Relaxed structures: ScTe

In ScTe, one Te atom in 16 (site 2 of 2) was replaced by Cl, Se or Br. All runs used one cell of 32 atoms, in which the atoms and the lattice relaxed.

ScTe (P63/mmc), relaxed in PBEsol+SOC (our DFT code):
{"group": "P6_3/mmc", "cell": {"a": 4.059, "c": 13.644}, "sites": [["Sc", "4f", "1/3", "2/3", 0.119], ["Te", "2a", 0, 0, 0], ["Te", "2d", "1/3", "2/3", 0.75]]}

ScTe (P63/mmc), relaxed in MS0 (VASP):
{"group": "P6_3/mmc", "cell": {"a": 4.126, "c": 13.768}, "sites": [["Sc", "4f", "1/3", "2/3", 0.1204], ["Te", "2a", 0, 0, 0], ["Te", "2d", "1/3", "2/3", 0.75]]}

ScTe (P63/mmc), relaxed in r2SCAN+D3(BJ) (our DFT code):
{"group": "P6_3/mmc", "cell": {"a": 4.099, "c": 13.678}, "sites": [["Sc", "4f", "1/3", "2/3", 0.6196], ["Te", "2a", 0, 0, 0], ["Te", "2c", "1/3", "2/3", 0.25]]}

Cl substituting for Te (site 2 of 2) in ScTe (P63/mmc), 1 in 16, relaxed in r2SCAN (our DFT code):
{"group": "P3m1", "cell": {"a": 8.243, "c": 13.793}, "sites": [["Cl", "1a", 0, 0, 0.2249], ["Sc", "1a", 0, 0, 0.6218], ["Sc", "1a", 0, 0, 0.8799], ["Sc", "1c", "2/3", "1/3", 0.1194], ["Sc", "1c", "2/3", "1/3", 0.3827], ["Sc", "3d", 0.0201, 0.5101, 0.8799], ["Sc", "3d", 0.162, 0.3239, 0.1193], ["Sc", "3d", 0.195, 0.3899, 0.3872], ["Sc", "3d", 0.5169, 0.0338, 0.6174], ["Te", "1b", "1/3", "2/3", 0.0093], ["Te", "1b", "1/3", "2/3", 0.5328], ["Te", "1c", "2/3", "1/3", 0.7602], ["Te", "3d", 0.0007, 0.5003, 0.2472], ["Te", "3d", 0.166, 0.332, 0.7472], ["Te", "3d", 0.3199, 0.1599, 0.4887], ["Te", "3d", 0.3367, 0.1684, 0.9968]]}

Cl substituting for Te (site 2 of 2) in ScTe (P63/mmc), 1 in 16, relaxed in PBEsol (VASP):
{"group": "P3m1", "cell": {"a": 8.111, "c": 13.627}, "sites": [["Cl", "1a", 0, 0, 0.2375], ["Sc", "1a", 0, 0, 0.6194], ["Sc", "1a", 0, 0, 0.8814], ["Sc", "1c", "2/3", "1/3", 0.119], ["Sc", "1c", "2/3", "1/3", 0.3809], ["Sc", "3d", 0.0306, 0.5153, 0.8812], ["Sc", "3d", 0.1513, 0.3026, 0.1192], ["Sc", "3d", 0.1927, 0.3855, 0.3854], ["Sc", "3d", 0.5178, 0.0355, 0.6177], ["Te", "1b", "1/3", "2/3", 0.0215], ["Te", "1b", "1/3", "2/3", 0.5311], ["Te", "1c", "2/3", "1/3", 0.7636], ["Te", "3d", 0.0007, 0.5004, 0.2454], ["Te", "3d", 0.1664, 0.3328, 0.7455], ["Te", "3d", 0.3207, 0.1604, 0.4881], ["Te", "3d", 0.341, 0.1705, 0.9934]]}

Cl substituting for Te (site 2 of 2) in ScTe (P63/mmc), 1 in 16, relaxed in PBEsol+SOC (our DFT code):
{"group": "P3m1", "cell": {"a": 8.104, "c": 13.618}, "sites": [["Cl", "1a", 0, 0, 0.2375], ["Sc", "1a", 0, 0, 0.6194], ["Sc", "1a", 0, 0, 0.8814], ["Sc", "1c", "2/3", "1/3", 0.1189], ["Sc", "1c", "2/3", "1/3", 0.381], ["Sc", "3d", 0.0306, 0.5153, 0.8813], ["Sc", "3d", 0.1511, 0.3022, 0.1193], ["Sc", "3d", 0.1927, 0.3854, 0.3854], ["Sc", "3d", 0.5177, 0.0355, 0.6176], ["Te", "1b", "1/3", "2/3", 0.0216], ["Te", "1b", "1/3", "2/3", 0.531], ["Te", "1c", "2/3", "1/3", 0.7635], ["Te", "3d", 0.0007, 0.5004, 0.2453], ["Te", "3d", 0.1664, 0.3328, 0.7455], ["Te", "3d", 0.3207, 0.1604, 0.4882], ["Te", "3d", 0.341, 0.1705, 0.9934]]}

Cl substituting for Te (site 2 of 2) in ScTe (P63/mmc), 1 in 16, relaxed in MS0 (VASP):
{"group": "P3m1", "cell": {"a": 8.238, "c": 13.796}, "sites": [["Cl", "1a", 0, 0, 0.2246], ["Sc", "1a", 0, 0, 0.6212], ["Sc", "1a", 0, 0, 0.8787], ["Sc", "1c", "2/3", "1/3", 0.1208], ["Sc", "1c", "2/3", "1/3", 0.3849], ["Sc", "3d", 0.0318, 0.5159, 0.8791], ["Sc", "3d", 0.1593, 0.3187, 0.1196], ["Sc", "3d", 0.1987, 0.3975, 0.3897], ["Sc", "3d", 0.5217, 0.0433, 0.6158], ["Te", "1b", "1/3", "2/3", 0.0159], ["Te", "1b", "1/3", "2/3", 0.5411], ["Te", "1c", "2/3", "1/3", 0.7657], ["Te", "3d", 0.0001, 0.5001, 0.2471], ["Te", "3d", 0.166, 0.3321, 0.7446], ["Te", "3d", 0.3157, 0.1579, 0.4861], ["Te", "3d", 0.3396, 0.1698, 0.9944]]}

Cl substituting for Te (site 2 of 2) in ScTe (P63/mmc), 1 in 16, relaxed in r2SCAN+D3(BJ) (our DFT code):
{"group": "P3m1", "cell": {"a": 8.182, "c": 13.684}, "sites": [["Cl", "1a", 0, 0, 0.2311], ["Sc", "1a", 0, 0, 0.621], ["Sc", "1a", 0, 0, 0.8802], ["Sc", "1c", "2/3", "1/3", 0.1191], ["Sc", "1c", "2/3", "1/3", 0.3817], ["Sc", "3d", 0.0218, 0.5109, 0.8802], ["Sc", "3d", 0.1589, 0.3177, 0.1199], ["Sc", "3d", 0.1932, 0.3863, 0.3859], ["Sc", "3d", 0.5164, 0.0329, 0.6176], ["Te", "1b", "1/3", "2/3", 0.0125], ["Te", "1b", "1/3", "2/3", 0.5306], ["Te", "1c", "2/3", "1/3", 0.7607], ["Te", "3d", 0.0002, 0.5001, 0.2467], ["Te", "3d", 0.1662, 0.3324, 0.7468], ["Te", "3d", 0.3204, 0.1602, 0.4887], ["Te", "3d", 0.3374, 0.1687, 0.9961]]}

Cl substituting for Te (site 2 of 2) in ScTe (P63/mmc), 1 in 16, relaxed in HSE06 (our DFT code):
{"group": "P3m1", "cell": {"a": 8.189, "c": 13.77}, "sites": [["Cl", "1a", 0, 0, 0.2237], ["Sc", "1a", 0, 0, 0.6217], ["Sc", "1a", 0, 0, 0.8798], ["Sc", "1c", "2/3", "1/3", 0.1195], ["Sc", "1c", "2/3", "1/3", 0.3848], ["Sc", "3d", 0.0336, 0.5168, 0.8797], ["Sc", "3d", 0.1592, 0.3184, 0.119], ["Sc", "3d", 0.1987, 0.3974, 0.3886], ["Sc", "3d", 0.5219, 0.0438, 0.6167], ["Te", "1b", "1/3", "2/3", 0.0163], ["Te", "1b", "1/3", "2/3", 0.5396], ["Te", "1c", "2/3", "1/3", 0.7659], ["Te", "3d", 0.1658, 0.3316, 0.7454], ["Te", "3d", 0.3163, 0.1582, 0.4865], ["Te", "3d", 0.3396, 0.1698, 0.9943], ["Te", "3d", 0.5, 0.0001, 0.2467]]}

Cl substituting for Te (site 2 of 2) in ScTe (P63/mmc), 1 in 16, relaxed in LDA (CP2K):
{"group": "P3m1", "cell": {"a": 8.053, "c": 13.437}, "sites": [["Cl", "1a", 0, 0, 0.2396], ["Sc", "1a", 0, 0, 0.6186], ["Sc", "1a", 0, 0, 0.8819], ["Sc", "1c", "2/3", "1/3", 0.1182], ["Sc", "1c", "2/3", "1/3", 0.3804], ["Sc", "3d", 0.0207, 0.5103, 0.8817], ["Sc", "3d", 0.1529, 0.3058, 0.1201], ["Sc", "3d", 0.1855, 0.3709, 0.3834], ["Sc", "3d", 0.5115, 0.023, 0.6178], ["Te", "1b", "1/3", "2/3", 0.0171], ["Te", "1b", "1/3", "2/3", 0.5203], ["Te", "1c", "2/3", "1/3", 0.7583], ["Te", "3d", 0.0002, 0.5001, 0.2462], ["Te", "3d", 0.1665, 0.333, 0.747], ["Te", "3d", 0.3247, 0.1624, 0.4911], ["Te", "3d", 0.3384, 0.1692, 0.9954]]}

Se substituting for Te (site 2 of 2) in ScTe (P63/mmc), 1 in 16, relaxed in r2SCAN (our DFT code):
{"group": "P-6m2", "cell": {"a": 8.218, "c": 13.746}, "sites": [["Sc", "2g", 0, 0, 0.3688], ["Sc", "2i", "2/3", "1/3", 0.1296], ["Sc", "6n", 0.0047, 0.5023, 0.3702], ["Sc", "6n", 0.155, 0.3101, 0.1247], ["Se", "1a", 0, 0, 0], ["Te", "1f", "2/3", "1/3", 0.5], ["Te", "2h", "1/3", "2/3", 0.2396], ["Te", "3j", 0.5008, 0.0016, 0], ["Te", "3k", 0.1668, 0.3337, 0.5], ["Te", "6n", 0.3347, 0.1674, 0.251]]}

Se substituting for Te (site 2 of 2) in ScTe (P63/mmc), 1 in 16, relaxed in PBEsol (VASP):
{"group": "P-6m2", "cell": {"a": 8.084, "c": 13.653}, "sites": [["Sc", "2g", 0, 0, 0.3679], ["Sc", "2i", "2/3", "1/3", 0.1297], ["Sc", "6n", 0.0079, 0.504, 0.3691], ["Sc", "6n", 0.1548, 0.3096, 0.1258], ["Se", "1a", 0, 0, 0], ["Te", "1f", "2/3", "1/3", 0.5], ["Te", "2h", "1/3", "2/3", 0.2373], ["Te", "3j", 0.5003, 0.0007, 0], ["Te", "3k", 0.1666, 0.3332, 0.5], ["Te", "6n", 0.3358, 0.1679, 0.2515]]}

Se substituting for Te (site 2 of 2) in ScTe (P63/mmc), 1 in 16, relaxed in PBEsol+SOC (our DFT code):
{"group": "P-6m2", "cell": {"a": 8.075, "c": 13.643}, "sites": [["Sc", "2g", 0, 0, 0.3679], ["Sc", "2i", "2/3", "1/3", 0.1296], ["Sc", "6n", 0.0079, 0.5039, 0.3691], ["Sc", "6n", 0.1547, 0.3095, 0.1259], ["Se", "1a", 0, 0, 0], ["Te", "1f", "2/3", "1/3", 0.5], ["Te", "2h", "1/3", "2/3", 0.2373], ["Te", "3j", 0.5003, 0.0007, 0], ["Te", "3k", 0.1666, 0.3332, 0.5], ["Te", "6n", 0.3358, 0.1679, 0.2515]]}

Se substituting for Te (site 2 of 2) in ScTe (P63/mmc), 1 in 16, relaxed in MS0 (VASP):
{"group": "P-6m2", "cell": {"a": 8.2, "c": 13.776}, "sites": [["Sc", "2g", 0, 0, 0.3664], ["Sc", "2i", "2/3", "1/3", 0.1285], ["Sc", "6n", 0.0082, 0.5041, 0.3703], ["Sc", "6n", 0.153, 0.3061, 0.1265], ["Se", "1a", 0, 0, 0], ["Te", "1f", "2/3", "1/3", 0.5], ["Te", "2h", "1/3", "2/3", 0.2369], ["Te", "3j", 0.5001, 0.0002, 0], ["Te", "3k", 0.1659, 0.3319, 0.5], ["Te", "6n", 0.3378, 0.1689, 0.2521]]}

Se substituting for Te (site 2 of 2) in ScTe (P63/mmc), 1 in 16, relaxed in r2SCAN+D3(BJ) (our DFT code):
{"group": "P-6m2", "cell": {"a": 8.157, "c": 13.668}, "sites": [["Sc", "2g", 0, 0, 0.3687], ["Sc", "2i", "2/3", "1/3", 0.1295], ["Sc", "6n", 0.0056, 0.5028, 0.3699], ["Sc", "6n", 0.1553, 0.3105, 0.125], ["Se", "1a", 0, 0, 0], ["Te", "1f", "2/3", "1/3", 0.5], ["Te", "2h", "1/3", "2/3", 0.2391], ["Te", "3j", 0.5006, 0.0012, 0], ["Te", "3k", 0.1668, 0.3335, 0.5], ["Te", "6n", 0.335, 0.1675, 0.2511]]}

Se substituting for Te (site 2 of 2) in ScTe (P63/mmc), 1 in 16, relaxed in HSE06 (our DFT code):
{"group": "P-6m2", "cell": {"a": 8.152, "c": 13.75}, "sites": [["Sc", "2g", 0, 0, 0.3677], ["Sc", "2i", "2/3", "1/3", 0.129], ["Sc", "6n", 0.0065, 0.5032, 0.3709], ["Sc", "6n", 0.1526, 0.3051, 0.1246], ["Se", "1a", 0, 0, 0], ["Te", "1f", "2/3", "1/3", 0.5], ["Te", "2h", "1/3", "2/3", 0.2373], ["Te", "3j", 0.5005, 0.0011, 0], ["Te", "3k", 0.1665, 0.333, 0.5], ["Te", "6n", 0.3362, 0.1681, 0.2517]]}

Se substituting for Te (site 2 of 2) in ScTe (P63/mmc), 1 in 16, relaxed in LDA (CP2K):
{"group": "P-6m2", "cell": {"a": 8.032, "c": 13.457}, "sites": [["Sc", "2g", 0, 0, 0.3678], ["Sc", "2i", "2/3", "1/3", 0.1305], ["Sc", "6n", 0.0065, 0.5033, 0.3686], ["Sc", "6n", 0.1553, 0.3106, 0.1262], ["Se", "1a", 0, 0, 0], ["Te", "1f", "2/3", "1/3", 0.5], ["Te", "2h", "1/3", "2/3", 0.2383], ["Te", "3j", 0.5006, 0.0012, 0], ["Te", "3k", 0.1668, 0.3336, 0.5], ["Te", "6n", 0.3351, 0.1676, 0.2512]]}

Br substituting for Te (site 2 of 2) in ScTe (P63/mmc), 1 in 16, relaxed in r2SCAN (our DFT code):
{"group": "P-6m2", "cell": {"a": 8.265, "c": 13.741}, "sites": [["Br", "1a", 0, 0, 0], ["Sc", "2g", 0, 0, 0.3713], ["Sc", "2i", "2/3", "1/3", 0.1314], ["Sc", "6n", 0.1797, 0.3594, 0.1333], ["Sc", "6n", 0.5032, 0.0064, 0.369], ["Te", "1f", "2/3", "1/3", 0.5], ["Te", "2h", "1/3", "2/3", 0.2618], ["Te", "3j", 0.0008, 0.5004, 0], ["Te", "3k", 0.1663, 0.3327, 0.5], ["Te", "6n", 0.3283, 0.1642, 0.246]]}

Br substituting for Te (site 2 of 2) in ScTe (P63/mmc), 1 in 16, relaxed in PBEsol (VASP):
{"group": "P-6m2", "cell": {"a": 8.126, "c": 13.634}, "sites": [["Br", "1a", 0, 0, 0], ["Sc", "2g", 0, 0, 0.3699], ["Sc", "2i", "2/3", "1/3", 0.1319], ["Sc", "6n", 0.1751, 0.3502, 0.1326], ["Sc", "6n", 0.5028, 0.0057, 0.3686], ["Te", "1f", "2/3", "1/3", 0.5], ["Te", "2h", "1/3", "2/3", 0.258], ["Te", "3j", 0.0003, 0.5002, 0], ["Te", "3k", 0.1667, 0.3334, 0.5], ["Te", "6n", 0.3296, 0.1648, 0.247]]}

Br substituting for Te (site 2 of 2) in ScTe (P63/mmc), 1 in 16, relaxed in PBEsol+SOC (our DFT code):
{"group": "P-6m2", "cell": {"a": 8.121, "c": 13.621}, "sites": [["Br", "1a", 0, 0, 0], ["Sc", "2g", 0, 0, 0.3698], ["Sc", "2i", "2/3", "1/3", 0.1319], ["Sc", "6n", 0.175, 0.3501, 0.1326], ["Sc", "6n", 0.5029, 0.0057, 0.3685], ["Te", "1f", "2/3", "1/3", 0.5], ["Te", "2h", "1/3", "2/3", 0.2579], ["Te", "3j", 0.0004, 0.5002, 0], ["Te", "3k", 0.1667, 0.3334, 0.5], ["Te", "6n", 0.3296, 0.1648, 0.247]]}

Br substituting for Te (site 2 of 2) in ScTe (P63/mmc), 1 in 16, relaxed in MS0 (VASP):
{"group": "P-6m2", "cell": {"a": 8.25, "c": 13.806}, "sites": [["Br", "1a", 0, 0, 0], ["Sc", "2g", 0, 0, 0.3728], ["Sc", "2i", "2/3", "1/3", 0.1344], ["Sc", "6n", 0.1856, 0.3711, 0.1348], ["Sc", "6n", 0.5071, 0.0143, 0.368], ["Te", "1f", "2/3", "1/3", 0.5], ["Te", "2h", "1/3", "2/3", 0.2705], ["Te", "3j", 0.5006, 0.0012, 0], ["Te", "3k", 0.1665, 0.333, 0.5], ["Te", "6n", 0.3239, 0.1619, 0.244]]}

Br substituting for Te (site 2 of 2) in ScTe (P63/mmc), 1 in 16, relaxed in r2SCAN+D3(BJ) (our DFT code):
{"group": "P-6m2", "cell": {"a": 8.202, "c": 13.656}, "sites": [["Br", "1a", 0, 0, 0], ["Sc", "2g", 0, 0, 0.3709], ["Sc", "2i", "2/3", "1/3", 0.1314], ["Sc", "6n", 0.1778, 0.3556, 0.1327], ["Sc", "6n", 0.503, 0.006, 0.3689], ["Te", "1f", "2/3", "1/3", 0.5], ["Te", "2h", "1/3", "2/3", 0.2601], ["Te", "3j", 0.0003, 0.5002, 0], ["Te", "3k", 0.1665, 0.333, 0.5], ["Te", "6n", 0.3287, 0.1644, 0.2464]]}

Br substituting for Te (site 2 of 2) in ScTe (P63/mmc), 1 in 16, relaxed in HSE06 (our DFT code):
{"group": "P-6m2", "cell": {"a": 8.203, "c": 13.776}, "sites": [["Br", "1a", 0, 0, 0], ["Sc", "2g", 0, 0, 0.3751], ["Sc", "2i", "2/3", "1/3", 0.1334], ["Sc", "6n", 0.1857, 0.3714, 0.1334], ["Sc", "6n", 0.5073, 0.0146, 0.368], ["Te", "1f", "2/3", "1/3", 0.5], ["Te", "2h", "1/3", "2/3", 0.2693], ["Te", "3j", 0.5006, 0.0013, 0], ["Te", "3k", 0.167, 0.334, 0.5], ["Te", "6n", 0.3233, 0.1617, 0.2438]]}

Br substituting for Te (site 2 of 2) in ScTe (P63/mmc), 1 in 16, relaxed in LDA (CP2K):
{"group": "P-6m2", "cell": {"a": 8.07, "c": 13.434}, "sites": [["Br", "1a", 0, 0, 0], ["Sc", "2g", 0, 0, 0.3687], ["Sc", "2i", "2/3", "1/3", 0.1317], ["Sc", "6n", 0.173, 0.3459, 0.1327], ["Sc", "6n", 0.5017, 0.0035, 0.3683], ["Te", "1f", "2/3", "1/3", 0.5], ["Te", "2h", "1/3", "2/3", 0.2555], ["Te", "3j", 0.0005, 0.5003, 0], ["Te", "3k", 0.1665, 0.3331, 0.5], ["Te", "6n", 0.3309, 0.1654, 0.2477]]}
